Monoclinic HfNb3C2N2 from first principles

The starting structure is that of NbN (P6_3/mmc), with 1/2 of the N replaced by C and 1/4 of the Nb replaced by Hf in one ordered arrangement.

Our DFT code relaxed the cell in r2SCAN, with our DFT code's soft PAW datasets, plane waves to 500 eV, Gaussian smearing of 0.1 eV. A copy was also relaxed with PBEsol (our DFT code) and the machine-learned potential PET-MAD-S 1.6.

Computing times, on virtual CPUs of a shared AMD EPYC server
Method | k-points | One run
r2SCAN (our DFT code) | 11×7×11 | 2 min on 2 CPUs
r2SCAN (VASP) | 11×7×11 | not given
PBEsol (our DFT code) | 11×7×11 | 2.1 min on 1 CPU
OFR2 (VASP) | 11×7×11 | not given
r2SCAN+SOC (our DFT code) | 11×7×11 | 3.3 min on 2 CPUs
HSE06 (our DFT code) | 10×7×10 | 3.5 min on 8 CPUs
HISS (our DFT code) | 10×7×10 | 1.7 min on 8 CPUs
PET-MAD-S 1.6 | n/a | under 1 s on 1 CPU
PBEsol+DMFT (w2dynamics) | 12×8×12 | not given
One run is the wall time to compute the 8-atom cell from scratch, at fixed geometry with those k-points, plus any analysis of its bands, orbitals and charges, which differs between methods. DMFT's k-points and times are for primitive cells, which can have fewer atoms, and one run covers its bands and all the iterations of its loop.

The formation energy's elemental references include diamond-cubic C. The density of states is a broadened average over interpolated bands, and can be 20% or more from the value at the Fermi level itself.

Property | Method and value
Formation energy (eV/atom) | r2SCAN gives −1.068, PBEsol gives −1.043, PET-MAD-S 1.6 gives −1.126
Volume per atom (Å³) | r2SCAN gives 11.18, PBEsol gives 10.95, PET-MAD-S 1.6 gives 11.20
Bulk modulus (GPa) | PBEsol gives 308, PET-MAD-S 1.6 gives 259
Density of states at E_F (states/eV per atom) | r2SCAN gives 0.36, PBEsol gives 0.37
Shear modulus (GPa) | PBEsol gives 154, PET-MAD-S 1.6 gives 175
Debye temperature from elasticity (K) | PBEsol gives 598, PET-MAD-S 1.6 gives 635

It has no band gap in r2SCAN, and the states at the Fermi level are mainly Nb d. It has none in HSE06 or HISS either. Dynamical mean-field theory (PBEsol+DMFT in w2dynamics; U = 3.1 eV and J = 0.48 eV on Nb d; a static U of 6 eV on N p) describes the paramagnet at 600 K. Such results depend on U and J, and some true Mott insulators stay metals. The paramagnet is a Fermi liquid. It has a mass enhancement of 1.1 and no large unscreened d moment.

At 0 K, PBEsol finds no imaginary vibration at the zone centre.

The crystal is monoclinic (Cm). Its primitive cell in POSCAR format:
HfNb3C2N2
1.0
0 3.0854 0
-2.1978 0 4.87
3.8115 -1.5427 4.7428
C N Nb Hf
2 2 3 1
Direct
0.2505 0.7589 0.501
0.4976 0.5002 0.9953
0.9985 0.0021 0.9969
0.7534 0.2398 0.5068
0.8744 0.4597 0.7487
0.3753 0.9577 0.7506
0.6272 0.0405 0.2544
0.1231 0.541 0.2462